Computed properties of Cr6In6P2N (C2/m)

Cr6In6P2N was built from Ti2In2N (R-3m) by replacing 66.7% of the N by P in an ordered pattern, then replacing Ti by Cr.

How was it computed?
The geometry is from r2SCAN (VASP, 520 eV cutoff) under symmetry constraints. Values from PBEsol (VASP) follow a separate relaxation.

Computing times, on virtual CPUs of a shared AMD EPYC server
Method | k-points | One run
r2SCAN (VASP) | 6×6×3 | not given
PBEsol (VASP) | 6×6×3 | not given
PBEsol+DMFT (w2dynamics) | 8×8×4 | 16 min on 16 CPUs
One run is the wall time to compute the 15-atom cell from scratch, at fixed geometry with those k-points, plus any analysis of its bands, orbitals and charges, which differs between methods. DMFT's k-points and times are for primitive cells, which can have fewer atoms, and one run covers its bands and all the iterations of its loop.

A machine-learned potential finds that this structure, once disturbed, distorts and gains at least 16 meV per atom. r2SCAN tends to overstate a metal's moments. The formation energy's elemental references include orthorhombic P. The density of states is a broadened average over interpolated bands, and can be 20% or more from the value at the Fermi level itself. Bulk Cr6In6P2N was computed with parallel spins. At its relaxed geometry under PBEsol, one antiparallel start ends within 15 meV per magnetic atom, so the true order is left open. That test may not hold for r2SCAN, which finds much larger moments.

What does the calculation predict?
Method | Formation energy (eV/atom) | Spin moment per atom (μB) | Volume per atom (Å³) | Density of states within 0.4 eV of E_F (states/eV per atom)
r2SCAN | −0.106 | 1.18 | 18.42 | 0.50
PBEsol | −0.041 | 0.32 | 16.56 | 0.91

It has no band gap in r2SCAN, and the states at the Fermi level are mainly Cr d. Dynamical mean-field theory (PBEsol+DMFT in w2dynamics; U = 5.7 eV and J = 0.7 eV on Cr d; a static U of 6 eV on N p and 2 eV on P p) describes the paramagnet at 600 K. Such results depend on U and J, and some true Mott insulators stay metals. The paramagnet is a bad metal, in which d electrons of Cr scatter too strongly to form quasiparticles, so it has no mass enhancement. It has unscreened d moments of up to 3.1 μB.

What is known of its stability?
At 0 K, the machine-learned potential PET-OMat-S finds it unstable, with imaginary vibration at the zone centre (down to 84i cm⁻¹).

Where are the atoms?
{"space_group": "C2/m (No. 12)", "abc_angstrom": [5.768, 10.007, 9.77], "angles": [90, 101.52, 90], "sites": [["P", "4g", 0, 0.1673, 0], ["N", "2b", 0, 0.5, 0], ["Cr", "8j", 0.1896, 0.3528, 0.1245], ["Cr", "4i", 0.2459, 0, 0.1231], ["In", "8j", 0.446, 0.1702, 0.3524], ["In", "4i", 0.0365, 0, 0.6473]]}